Relaxed structures: Mn3Co3Ge2

The amount of Zn in Mn3Co3Ge2 was varied, by putting it in place of one Ge atom (site 2 of 2) in cells of 32 and 16 atoms. In each cell the atoms and the lattice relaxed.

Zn substituting for Ge (site 2 of 2) in Mn3Co3Ge2 (Amm2), 12.5% Zn, spin-polarized, relaxed in PBE (VASP):
{"group": "Cmm2", "cell": {"a": 8.301, "b": 10.381, "c": 8.759}, "sites": [["Co", "4c", 0.25, 0.25, 0.3329], ["Co", "4d", 0.2487, 0, 0.8349], ["Co", "4e", 0, 0.1235, 0.4174], ["Co", "4e", 0, 0.126, 0.9199], ["Co", "4e", 0, 0.3743, 0.4191], ["Co", "4e", 0, 0.375, 0.9184], ["Ge", "2a", 0, 0, 0.6707], ["Ge", "4c", 0.25, 0.25, 0.8346], ["Ge", "4d", 0.2483, 0.5, 0.3367], ["Ge", "4e", 0, 0.2497, 0.171], ["Mn", "2a", 0, 0, 0.1598], ["Mn", "2b", 0, 0.5, 0.1588], ["Mn", "4e", 0, 0.2492, 0.6583], ["Mn", "8f", 0.2498, 0.3803, 0.0822], ["Mn", "8f", 0.2498, 0.1305, 0.5814], ["Zn", "2b", 0, 0.5, 0.6698]]}

Zn substituting for Ge (site 2 of 2) in Mn3Co3Ge2 (Amm2), 25% Zn, spin-polarized, relaxed in PBE (VASP):
16
Lattice="0 -5.201 0 4.1536 -2.6005 4.3893 -4.1536 2.6005 4.3893" pbc="T T T"
Co -0.008 0 1.444
Ge 0.014 -2.6 1.451
Zn 2.077 -5.201 2.896
Ge -2.077 0 2.887
Mn -2.077 -2.6 3.003
Mn 2.077 -2.6 3.026
Mn -0.003 -3.849 3.668
Mn -0.003 -1.352 3.668
Co 2.077 -6.49 5.101
Co -2.077 -3.893 5.098
Co 2.077 -3.912 5.101
Co -2.077 -1.308 5.098
Co 0.008 -2.6 5.834
Ge -0.014 0 5.841
Mn 0.003 -3.952 8.057
Mn 0.003 -1.249 8.057
